Relaxed structures: Pb2SSe

In Pb2SSe, one Se atom in 8 was replaced by N or As. All runs used one cell of 32 atoms, in which the atoms and the lattice relaxed.

N substituting for Se in Pb2SSe (Pmmn), 1 in 8, relaxed in PBE (VASP):
{"group": "Fmm2", "cell": {"a": 12.112, "b": 17.107, "c": 17.293}, "sites": [["N", "4a", 0, 0, 0.0956], ["Pb", "8b", 0.25, 0.25, 0.0673], ["Pb", "8b", 0.25, 0.25, 0.308], ["Pb", "8c", 0, 0.1097, 0.1812], ["Pb", "8c", 0, 0.1209, 0.6841], ["Pb", "8c", 0, 0.1233, 0.4358], ["Pb", "8c", 0, 0.1303, 0.9265], ["Pb", "8d", 0.2011, 0, 0.068], ["Pb", "8d", 0.249, 0, 0.8094], ["S", "4a", 0, 0, 0.3171], ["S", "4a", 0, 0, 0.8099], ["S", "8c", 0, 0.2459, 0.8167], ["S", "16e", 0.2493, 0.125, 0.6871], ["Se", "4a", 0, 0, 0.5625], ["Se", "8c", 0, 0.2477, 0.0623], ["Se", "16e", 0.2491, 0.1244, 0.937]]}

As substituting for Se in Pb2SSe (Pmmn), 1 in 8, relaxed in PBE (VASP):
{"group": "Fmm2", "cell": {"a": 12.194, "b": 17.224, "c": 17.235}, "sites": [["As", "4a", 0, 0, 0.063], ["Pb", "8b", 0.25, 0.25, 0.0668], ["Pb", "8b", 0.25, 0.25, 0.3088], ["Pb", "8c", 0, 0.1212, 0.9375], ["Pb", "8c", 0, 0.1218, 0.1878], ["Pb", "8c", 0, 0.1251, 0.6917], ["Pb", "8c", 0, 0.1253, 0.4328], ["Pb", "8d", 0.245, 0, 0.0664], ["Pb", "8d", 0.2499, 0, 0.8088], ["S", "4a", 0, 0, 0.3123], ["S", "4a", 0, 0, 0.8118], ["S", "8c", 0, 0.2499, 0.8121], ["S", "16e", 0.2495, 0.1251, 0.6879], ["Se", "4a", 0, 0, 0.5629], ["Se", "8c", 0, 0.2495, 0.5629], ["Se", "16e", 0.2498, 0.1252, 0.4368]]}
